Relaxed structures: KAgO2

Biaxial strain was applied to KAgO2 in the (001) plane. Positive strain is tensile. Indices refer to the conventional cell of the ordered crystal (Pmmm). The atoms and the rest of the lattice relaxed, so that the only stress is the imposed one.

KAgO2 (Pmmm), relaxed in HSE06 (VASP):
{"group": "Pmmm", "cell": {"a": 2.973, "b": 3.668, "c": 5.898}, "sites": [["Ag", "1g", 0, 0.5, 0.5], ["K", "1a", 0, 0, 0], ["O", "2t", 0.5, 0.5, 0.2748]]}

KAgO2 (Pmmm), relaxed in PBEsol (VASP):
{"group": "Pmmm", "cell": {"a": 2.979, "b": 3.596, "c": 5.811}, "sites": [["Ag", "1g", 0, 0.5, 0.5], ["K", "1a", 0, 0, 0], ["O", "2t", 0.5, 0.5, 0.2702]]}

KAgO2 (Pmmm), relaxed in SCAN (VASP):
{"group": "Pmmm", "cell": {"a": 2.975, "b": 3.552, "c": 5.858}, "sites": [["Ag", "1g", 0, 0.5, 0.5], ["K", "1a", 0, 0, 0], ["O", "2t", 0.5, 0.5, 0.2712]]}

KAgO2 (Pmmm), relaxed in AM05 (SIESTA):
{"group": "Pmmm", "cell": {"a": 3.015, "b": 3.694, "c": 5.852}, "sites": [["Ag", "1g", 0, 0.5, 0.5], ["K", "1a", 0, 0, 0], ["O", "2t", 0.5, 0.5, 0.2691]]}

KAgO2 (Pmmm), -1% biaxial strain in the (001) plane, relaxed in HSE06 (VASP):
{"group": "Pmmm", "cell": {"a": 2.944, "b": 3.631, "c": 5.927}, "sites": [["Ag", "1g", 0, 0.5, 0.5], ["K", "1a", 0, 0, 0], ["O", "2t", 0.5, 0.5, 0.2744]]}

KAgO2 (Pmmm), -1% biaxial strain in the (001) plane, relaxed in PBEsol (VASP):
{"group": "Pmmm", "cell": {"a": 2.949, "b": 3.56, "c": 5.846}, "sites": [["Ag", "1g", 0, 0.5, 0.5], ["K", "1a", 0, 0, 0], ["O", "2t", 0.5, 0.5, 0.2698]]}

KAgO2 (Pmmm), -1% biaxial strain in the (001) plane, relaxed in r2SCAN (VASP):
{"group": "Pmmm", "cell": {"a": 2.957, "b": 3.538, "c": 5.906}, "sites": [["Ag", "1g", 0, 0.5, 0.5], ["K", "1a", 0, 0, 0], ["O", "2t", 0.5, 0.5, 0.2707]]}

KAgO2 (Pmmm), -1% biaxial strain in the (001) plane, relaxed in SCAN (VASP):
{"group": "Pmmm", "cell": {"a": 2.946, "b": 3.517, "c": 5.898}, "sites": [["Ag", "1g", 0, 0.5, 0.5], ["K", "1a", 0, 0, 0], ["O", "2t", 0.5, 0.5, 0.271]]}

KAgO2 (Pmmm), -1% biaxial strain in the (001) plane, relaxed in AM05 (SIESTA):
{"group": "Pmmm", "cell": {"a": 2.985, "b": 3.657, "c": 5.881}, "sites": [["Ag", "1g", 0, 0.5, 0.5], ["K", "1a", 0, 0, 0], ["O", "2t", 0.5, 0.5, 0.2686]]}

KAgO2 (Pmmm), -2% biaxial strain in the (001) plane, relaxed in HSE06 (VASP):
{"group": "Pmmm", "cell": {"a": 2.914, "b": 3.595, "c": 5.958}, "sites": [["Ag", "1g", 0, 0.5, 0.5], ["K", "1a", 0, 0, 0], ["O", "2t", 0.5, 0.5, 0.274]]}

KAgO2 (Pmmm), -2% biaxial strain in the (001) plane, relaxed in PBEsol (VASP):
{"group": "Pmmm", "cell": {"a": 2.919, "b": 3.524, "c": 5.881}, "sites": [["Ag", "1g", 0, 0.5, 0.5], ["K", "1a", 0, 0, 0], ["O", "2t", 0.5, 0.5, 0.2695]]}

KAgO2 (Pmmm), -2% biaxial strain in the (001) plane, relaxed in r2SCAN (VASP):
{"group": "Pmmm", "cell": {"a": 2.927, "b": 3.502, "c": 5.942}, "sites": [["Ag", "1g", 0, 0.5, 0.5], ["K", "1a", 0, 0, 0], ["O", "2t", 0.5, 0.5, 0.2704]]}

KAgO2 (Pmmm), -2% biaxial strain in the (001) plane, relaxed in SCAN (VASP):
{"group": "Pmmm", "cell": {"a": 2.916, "b": 3.481, "c": 5.938}, "sites": [["Ag", "1g", 0, 0.5, 0.5], ["K", "1a", 0, 0, 0], ["O", "2t", 0.5, 0.5, 0.2709]]}

KAgO2 (Pmmm), -2% biaxial strain in the (001) plane, relaxed in AM05 (SIESTA):
{"group": "Pmmm", "cell": {"a": 2.955, "b": 3.62, "c": 5.91}, "sites": [["Ag", "1g", 0, 0.5, 0.5], ["K", "1a", 0, 0, 0], ["O", "2t", 0.5, 0.5, 0.268]]}

KAgO2 (Pmmm), -3% biaxial strain in the (001) plane, relaxed in HSE06 (VASP):
{"group": "Pmmm", "cell": {"a": 2.884, "b": 3.558, "c": 5.99}, "sites": [["Ag", "1g", 0, 0.5, 0.5], ["K", "1a", 0, 0, 0], ["O", "2t", 0.5, 0.5, 0.2736]]}

KAgO2 (Pmmm), -3% biaxial strain in the (001) plane, relaxed in PBEsol (VASP):
{"group": "Pmmm", "cell": {"a": 2.889, "b": 3.488, "c": 5.918}, "sites": [["Ag", "1g", 0, 0.5, 0.5], ["K", "1a", 0, 0, 0], ["O", "2t", 0.5, 0.5, 0.2691]]}

KAgO2 (Pmmm), -3% biaxial strain in the (001) plane, relaxed in r2SCAN (VASP):
{"group": "Pmmm", "cell": {"a": 2.897, "b": 3.467, "c": 5.979}, "sites": [["Ag", "1g", 0, 0.5, 0.5], ["K", "1a", 0, 0, 0], ["O", "2t", 0.5, 0.5, 0.2701]]}

KAgO2 (Pmmm), -3% biaxial strain in the (001) plane, relaxed in SCAN (VASP):
{"group": "Pmmm", "cell": {"a": 2.886, "b": 3.446, "c": 5.974}, "sites": [["Ag", "1g", 0, 0.5, 0.5], ["K", "1a", 0, 0, 0], ["O", "2t", 0.5, 0.5, 0.2706]]}

KAgO2 (Pmmm), -3% biaxial strain in the (001) plane, relaxed in AM05 (SIESTA):
{"group": "Pmmm", "cell": {"a": 2.925, "b": 3.583, "c": 5.94}, "sites": [["Ag", "1g", 0, 0.5, 0.5], ["K", "1a", 0, 0, 0], ["O", "2t", 0.5, 0.5, 0.2675]]}

KAgO2 (Pmmm), -3% biaxial strain in the (001) plane, other dimensions held, relaxed in HSE06 (VASP):
{"group": "Pmmm", "cell": {"a": 2.884, "b": 3.558, "c": 5.898}, "sites": [["Ag", "1g", 0, 0.5, 0.5], ["K", "1a", 0, 0, 0], ["O", "2t", 0.5, 0.5, 0.271]]}

KAgO2 (Pmmm), -3% biaxial strain in the (001) plane, other dimensions held, relaxed in PBEsol (VASP):
{"group": "Pmmm", "cell": {"a": 2.889, "b": 3.488, "c": 5.811}, "sites": [["Ag", "1g", 0, 0.5, 0.5], ["K", "1a", 0, 0, 0], ["O", "2t", 0.5, 0.5, 0.2661]]}

KAgO2 (Pmmm), -3% biaxial strain in the (001) plane, other dimensions held, relaxed in r2SCAN (VASP):
{"group": "Pmmm", "cell": {"a": 2.897, "b": 3.467, "c": 5.872}, "sites": [["Ag", "1g", 0, 0.5, 0.5], ["K", "1a", 0, 0, 0], ["O", "2t", 0.5, 0.5, 0.2672]]}

KAgO2 (Pmmm), -3% biaxial strain in the (001) plane, other dimensions held, relaxed in SCAN (VASP):
{"group": "Pmmm", "cell": {"a": 2.886, "b": 3.446, "c": 5.858}, "sites": [["Ag", "1g", 0, 0.5, 0.5], ["K", "1a", 0, 0, 0], ["O", "2t", 0.5, 0.5, 0.2674]]}

KAgO2 (Pmmm), -3% biaxial strain in the (001) plane, other dimensions held, relaxed in AM05 (SIESTA):
{"group": "Pmmm", "cell": {"a": 2.925, "b": 3.583, "c": 5.852}, "sites": [["Ag", "1g", 0, 0.5, 0.5], ["K", "1a", 0, 0, 0], ["O", "2t", 0.5, 0.5, 0.2649]]}
